Relaxed structures: NbNiSi

Films of NbNiSi with (110) faces were cut to different thicknesses. Each has the bulk's composition, and bare surfaces. Indices refer to the conventional cell of the ordered crystal (F-43m). The in-plane lattice was held at the bulk's, and all atoms relaxed.

The (110) surface of NbNiSi (F-43m), 4.0 Å film, relaxed in PBE (VASP):
6
Lattice="5.6684 0 0 0 4.0081 0 0 0 15.0047" pbc="T T F"
Ni 2.847 2.004 6.443
Si 4.287 0 6.514
Nb 1.369 0 6.656
Nb 4.203 2.004 8.349
Si 1.452 2.004 8.49
Ni 0.013 0 8.562

The (110) surface of NbNiSi (F-43m), 6.0 Å film, relaxed in PBE (VASP):
9
Lattice="5.6684 0 0 0 4.0081 0 0 0 17.0094" pbc="T T F"
Si 4.275 0 6.437
Nb 1.384 0 6.546
Ni 2.81 2.004 6.593
Ni 0.038 0 8.505
Si 1.435 2.004 8.505
Nb 4.263 2.004 8.505
Ni 2.81 2.004 10.416
Nb 1.384 0 10.463
Si 4.275 0 10.572

The (110) surface of NbNiSi (F-43m), 8.0 Å film, relaxed in PBE (VASP):
12
Lattice="5.6684 0 0 0 4.0081 0 0 0 19.0142" pbc="T T F"
Si 4.277 0 6.409
Nb 1.342 0 6.53
Ni 2.807 2.004 6.588
Si 1.437 2.004 8.472
Nb 4.28 2.004 8.469
Ni 0.027 0 8.557
Nb 1.446 0 10.545
Si 4.271 0 10.542
Ni 2.862 2.004 10.458
Ni 5.641 0 12.426
Nb 4.177 2.004 12.484
Si 1.443 2.004 12.606

The (110) surface of NbNiSi (F-43m), 10.0 Å film, relaxed in PBE (VASP):
15
Lattice="5.6684 0 0 0 4.0081 0 0 0 21.0189" pbc="T T F"
Si 4.281 0 6.413
Nb 1.346 0 6.542
Ni 2.805 2.004 6.589
Si 1.415 2.004 8.46
Nb 4.257 2.004 8.474
Ni 0.018 0 8.55
Nb 1.468 0 10.509
Si 4.282 0 10.509
Ni 2.853 2.004 10.509
Ni 0.018 0 12.469
Nb 4.257 2.004 12.545
Si 1.415 2.004 12.559
Ni 2.805 2.004 14.43
Nb 1.346 0 14.477
Si 4.281 0 14.606
